Relaxed structures: CSi5

In CSi5, every Si atom was replaced by Sn or Pb. Each began in the structure of CSi5, and the atoms and the lattice relaxed within its symmetry.

CSn5 (P3m1), relaxed in PBE (GPAW):
{"group": "P3m1", "cell": {"a": 4.31, "c": 10.988}, "sites": [["C", "1a", 0, 0, 0.8301], ["Sn", "1a", 0, 0, 0.63], ["Sn", "1b", "1/3", "2/3", 0.2555], ["Sn", "1b", "1/3", "2/3", 0.5132], ["Sn", "1c", "2/3", "1/3", 0.1426], ["Sn", "1c", "2/3", "1/3", 0.8786]]}
